RbKBaSrBr6 (R3)

RbKBaSrBr6 was derived from K2BaSrI6 (R3) by replacing 50% of the K by Rb in an ordered pattern, then replacing I by Br.

Method
r2SCAN: meta-GGA DFT (our DFT code), gave the structure
HSE06: hybrid DFT (our DFT code), at the r2SCAN geometry
PBEsol: plane-wave DFT (our DFT code), relaxed for itself
PET-OMAD-S+D3(BJ): machine-learned potential, relaxed for itself

Computing times, on virtual CPUs of a shared AMD EPYC server
Method | k-points | One run
r2SCAN (our DFT code) | 4×4×4 | 78 s on 1 CPU
PBEsol (our DFT code) | 4×4×4 | 36 s on 1 CPU
LAK (VASP) | 4×4×4 | not given
MS-PBEl (VASP) | 4×4×4 | not given
HSE06 (our DFT code) | 2×2×2 | 51 s on 1 CPU
DD-r2SCANH (our DFT code) | 2×2×2 | 1.8 min on 1 CPU
HSE06+BSE (VASP) | 3×3×3 | not given
PET-OMAD-S+D3(BJ) | n/a | under 1 s on 1 CPU
One run is the wall time to compute the 10-atom cell from scratch, at fixed geometry with those k-points, plus any analysis of its bands, orbitals and charges, which differs between methods. One run of DD-r2SCANH (our DFT code) leaves out the run for its permittivity. The time of a method with +BSE in its name includes its semilocal bands and screening, but not the run whose gap it borrows.

The formation energy's elemental references include the Br2 molecule.

Structure
The crystal is trigonal, R3 (No. 146, hexagonal axes), with a = 8.294 Å, c = 21.078 Å. Its sites are Rb 3a (0, 0, 0.9892); K 3a (0, 0, 0.4940); Sr 3a (0, 0, 0.7042); Br 9b (0.3235, 0.0396, 0.1078), 9b (0.2930, 0.3667, 0.2765); Ba 3a (0, 0, 0.2038). K has 6 Br at 3.33 to 3.38 Å; Rb has 6 Br at 3.39 to 3.56 Å; Ba has 6 Br at 3.18 to 3.24 Å.

Stability
At 0 K, r2SCAN finds no imaginary vibration at the zone centre.

Properties
Property | r2SCAN | HSE06 | PBEsol | PET-OMAD-S+D3(BJ)
Band gap (eV) | 5.19 | 5.70 | 4.53 | n/a
Formation energy (eV/atom) | −2.363 | n/a | −2.117 | −2.219
Volume per atom (Å³) | 41.86 | n/a | 40.37 | 38.28
Mean static permittivity | 5.6 | n/a | 6.1 | n/a
Bulk modulus (GPa) | n/a | n/a | 17 | 19
Harmonic-mean electron mass (m_e) | 0.399 | n/a | 0.377 | n/a
Mean electronic permittivity | 2.57 | n/a | 2.78 | n/a
Shear modulus (GPa) | n/a | n/a | 5 | 9

In r2SCAN the gap is direct; the valence edge is mainly Br p. The hybrid DD-r2SCANH in our DFT code disagrees on the band gap, giving 7.61 eV. Excitons were added by the Bethe-Salpeter equation (HSE06+BSE, in VASP), on PBEsol bands moved rigidly to the gap of HSE06. The equation's k-mesh and limited bands can put its refractive index 5% off, or 10% near the absorption edge. HSE06's gap is often 1 to 3 eV too narrow in a wide-gap crystal, and about 1 eV in a thin film, which puts the excitons too low by as much, and an index up to 15% too high. In HSE06+BSE, the mean refractive index at 589 nm is 1.84.